Relaxed structures: TiCo

A uniaxial stress strained TiCo along [111]. Positive strain is tensile. The atoms and the rest of the lattice relaxed, so that the only stress is the imposed one.

TiCo (Pm-3m), spin-polarized, relaxed in PBEsol (VASP):
{"group": "Pm-3m", "cell": {"a": 2.936}, "sites": [["Co", "1a", 0, 0, 0], ["Ti", "1b", 0.5, 0.5, 0.5]]}

TiCo (Pm-3m), spin-polarized, relaxed in BEEF-vdW (VASP):
{"group": "Pm-3m", "cell": {"a": 2.987}, "sites": [["Co", "1a", 0, 0, 0], ["Ti", "1b", 0.5, 0.5, 0.5]]}

TiCo (Pm-3m), spin-polarized, relaxed in vdW-DF (SIESTA):
{"group": "Pm-3m", "cell": {"a": 3.011}, "sites": [["Co", "1a", 0, 0, 0], ["Ti", "1b", 0.5, 0.5, 0.5]]}

TiCo (Pm-3m), -1.2% uniaxial strain along [111], spin-polarized, relaxed in PBEsol (VASP):
{"group": "R-3m", "cell": {"a": 4.169, "c": 5.024}, "sites": [["Co", "3a", 0, 0, 0], ["Ti", "3b", 0, 0, 0.5]]}

TiCo (Pm-3m), -1.2% uniaxial strain along [111], spin-polarized, relaxed in BEEF-vdW (VASP):
{"group": "R-3m", "cell": {"a": 4.239, "c": 5.111}, "sites": [["Co", "3a", 0, 0, 0], ["Ti", "3b", 0, 0, 0.5]]}

TiCo (Pm-3m), -1.2% uniaxial strain along [111], spin-polarized, relaxed in WC (Quantum ESPRESSO):
{"group": "R-3m", "cell": {"a": 4.176, "c": 5.033}, "sites": [["Co", "3a", 0, 0, 0], ["Ti", "3b", 0, 0, 0.5]]}

TiCo (Pm-3m), -1.2% uniaxial strain along [111], spin-polarized, relaxed in vdW-DF (SIESTA):
{"group": "R-3m", "cell": {"a": 4.275, "c": 5.152}, "sites": [["Co", "3b", 0, 0, 0.5], ["Ti", "3a", 0, 0, 0]]}

TiCo (Pm-3m), -2.4% uniaxial strain along [111], spin-polarized, relaxed in PBEsol (VASP):
{"group": "R-3m", "cell": {"a": 4.186, "c": 4.963}, "sites": [["Co", "3a", 0, 0, 0], ["Ti", "3b", 0, 0, 0.5]]}

TiCo (Pm-3m), -2.4% uniaxial strain along [111], spin-polarized, relaxed in BEEF-vdW (VASP):
{"group": "R-3m", "cell": {"a": 4.255, "c": 5.049}, "sites": [["Co", "3a", 0, 0, 0], ["Ti", "3b", 0, 0, 0.5]]}

TiCo (Pm-3m), -2.4% uniaxial strain along [111], spin-polarized, relaxed in WC (Quantum ESPRESSO):
{"group": "R-3m", "cell": {"a": 4.193, "c": 4.972}, "sites": [["Co", "3b", 0, 0, 0.5], ["Ti", "3a", 0, 0, 0]]}

TiCo (Pm-3m), -2.4% uniaxial strain along [111], spin-polarized, relaxed in vdW-DF (SIESTA):
{"group": "R-3m", "cell": {"a": 4.291, "c": 5.09}, "sites": [["Co", "3a", 0, 0, 0], ["Ti", "3b", 0, 0, 0.5]]}

TiCo (Pm-3m), -3.6% uniaxial strain along [111], spin-polarized, relaxed in PBEsol (VASP):
{"group": "R-3m", "cell": {"a": 4.204, "c": 4.902}, "sites": [["Co", "3a", 0, 0, 0], ["Ti", "3b", 0, 0, 0.5]]}

TiCo (Pm-3m), -3.6% uniaxial strain along [111], spin-polarized, relaxed in BEEF-vdW (VASP):
{"group": "R-3m", "cell": {"a": 4.272, "c": 4.987}, "sites": [["Co", "3b", 0, 0, 0.5], ["Ti", "3a", 0, 0, 0]]}

TiCo (Pm-3m), -3.6% uniaxial strain along [111], spin-polarized, relaxed in WC (Quantum ESPRESSO):
{"group": "R-3m", "cell": {"a": 4.211, "c": 4.91}, "sites": [["Co", "3b", 0, 0, 0.5], ["Ti", "3a", 0, 0, 0]]}

TiCo (Pm-3m), -3.6% uniaxial strain along [111], spin-polarized, relaxed in vdW-DF (SIESTA):
{"group": "R-3m", "cell": {"a": 4.307, "c": 5.027}, "sites": [["Co", "3a", 0, 0, 0], ["Ti", "3b", 0, 0, 0.5]]}

TiCo (Pm-3m), -3.6% uniaxial strain along [111], other dimensions held, spin-polarized, relaxed in PBEsol (VASP):
{"group": "R-3m", "cell": {"a": 4.152, "c": 4.902}, "sites": [["Co", "3a", 0, 0, 0], ["Ti", "3b", 0, 0, 0.5]]}

TiCo (Pm-3m), -3.6% uniaxial strain along [111], other dimensions held, spin-polarized, relaxed in BEEF-vdW (VASP):
{"group": "R-3m", "cell": {"a": 4.224, "c": 4.987}, "sites": [["Co", "3b", 0, 0, 0.5], ["Ti", "3a", 0, 0, 0]]}

TiCo (Pm-3m), -3.6% uniaxial strain along [111], other dimensions held, spin-polarized, relaxed in WC (Quantum ESPRESSO):
{"group": "R-3m", "cell": {"a": 4.159, "c": 4.91}, "sites": [["Co", "3a", 0, 0, 0], ["Ti", "3b", 0, 0, 0.5]]}

TiCo (Pm-3m), -3.6% uniaxial strain along [111], other dimensions held, spin-polarized, relaxed in vdW-DF (SIESTA):
{"group": "R-3m", "cell": {"a": 4.258, "c": 5.027}, "sites": [["Co", "3b", 0, 0, 0.5], ["Ti", "3a", 0, 0, 0]]}
